Relaxed structures: TaNbPd

One point defect at a time was put into TaNbPd: Nb vacancy; Ta vacancy; Nb-on-Ta antisite. The perfect cell has 24 atoms. Its lattice was held, and the atoms relaxed.

A neutral Nb vacancy in TaNbPd (P4/nmm), 24-atom cell, relaxed in r2SCAN:
{"group": "I4mm", "cell": {"a": 6.578, "c": 18.767}, "sites": [["Nb", "2a", 0, 0, 0.7923], ["Nb", "4b", 0, 0.5, 0.2932], ["Nb", "8c", 0.2473, 0.2473, 0.2097], ["Pd", "2a", 0, 0, 0.4545], ["Pd", "2a", 0, 0, 0.9564], ["Pd", "4b", 0, 0.5, 0.4572], ["Pd", "8c", 0.2477, 0.2477, 0.5429], ["Ta", "2a", 0, 0, 0.1129], ["Ta", "2a", 0, 0, 0.6176], ["Ta", "4b", 0, 0.5, 0.1187], ["Ta", "8c", 0.2469, 0.2469, 0.3814]]}

A neutral Nb vacancy in TaNbPd (P4/nmm), 24-atom cell, relaxed in PBEsol:
{"group": "I4mm", "cell": {"a": 6.543, "c": 18.569}, "sites": [["Nb", "2a", 0, 0, 0.7927], ["Nb", "4b", 0, 0.5, 0.2929], ["Nb", "8c", 0.2476, 0.2476, 0.2097], ["Pd", "2a", 0, 0, 0.4555], ["Pd", "2a", 0, 0, 0.9568], ["Pd", "4b", 0, 0.5, 0.4575], ["Pd", "8c", 0.2481, 0.2481, 0.5424], ["Ta", "2a", 0, 0, 0.1133], ["Ta", "2a", 0, 0, 0.6177], ["Ta", "4b", 0, 0.5, 0.1183], ["Ta", "8c", 0.247, 0.247, 0.3815]]}

A neutral Ta vacancy in TaNbPd (P4/nmm), 24-atom cell, relaxed in r2SCAN:
{"group": "I4mm", "cell": {"a": 6.578, "c": 18.767}, "sites": [["Nb", "2a", 0, 0, 0.2954], ["Nb", "2a", 0, 0, 0.7928], ["Nb", "4b", 0, 0.5, 0.2886], ["Nb", "8c", 0.2499, 0.2499, 0.2066], ["Pd", "2a", 0, 0, 0.4631], ["Pd", "2a", 0, 0, 0.9524], ["Pd", "4b", 0, 0.5, 0.4575], ["Pd", "8c", 0.2329, 0.2329, 0.047], ["Ta", "2a", 0, 0, 0.6165], ["Ta", "4b", 0, 0.5, 0.114], ["Ta", "8c", 0.2491, 0.2491, 0.3822]]}

A neutral Ta vacancy in TaNbPd (P4/nmm), 24-atom cell, relaxed in PBEsol:
{"group": "I4mm", "cell": {"a": 6.543, "c": 18.569}, "sites": [["Nb", "2a", 0, 0, 0.2947], ["Nb", "2a", 0, 0, 0.7924], ["Nb", "4b", 0, 0.5, 0.2889], ["Nb", "8c", 0.2497, 0.2497, 0.7068], ["Pd", "2a", 0, 0, 0.4636], ["Pd", "2a", 0, 0, 0.9522], ["Pd", "4b", 0, 0.5, 0.4581], ["Pd", "8c", 0.2323, 0.2323, 0.0464], ["Ta", "2a", 0, 0, 0.6159], ["Ta", "4b", 0, 0.5, 0.1142], ["Ta", "8c", 0.2488, 0.2488, 0.3823]]}

A neutral Nb-on-Ta antisite in TaNbPd (P4/nmm), 24-atom cell, relaxed in r2SCAN:
{"group": "I4mm", "cell": {"a": 6.578, "c": 18.767}, "sites": [["Nb", "2a", 0, 0, 0.1179], ["Nb", "2a", 0, 0, 0.2927], ["Nb", "2a", 0, 0, 0.792], ["Nb", "4b", 0, 0.5, 0.2922], ["Nb", "8c", 0.2499, 0.2499, 0.2076], ["Pd", "2a", 0, 0, 0.4573], ["Pd", "2a", 0, 0, 0.9572], ["Pd", "4b", 0, 0.5, 0.4574], ["Pd", "8c", 0.2494, 0.2494, 0.5425], ["Ta", "2a", 0, 0, 0.6169], ["Ta", "4b", 0, 0.5, 0.1168], ["Ta", "8c", 0.2499, 0.2499, 0.8832]]}

A neutral Nb-on-Ta antisite in TaNbPd (P4/nmm), 24-atom cell, relaxed in PBEsol:
{"group": "I4mm", "cell": {"a": 6.543, "c": 18.569}, "sites": [["Nb", "2a", 0, 0, 0.1179], ["Nb", "2a", 0, 0, 0.2925], ["Nb", "2a", 0, 0, 0.7918], ["Nb", "4b", 0, 0.5, 0.292], ["Nb", "8c", 0.2499, 0.2499, 0.2078], ["Pd", "2a", 0, 0, 0.4577], ["Pd", "2a", 0, 0, 0.9577], ["Pd", "4b", 0, 0.5, 0.4577], ["Pd", "8c", 0.2497, 0.2497, 0.5422], ["Ta", "2a", 0, 0, 0.6168], ["Ta", "4b", 0, 0.5, 0.1167], ["Ta", "8c", 0.2498, 0.2498, 0.8832]]}
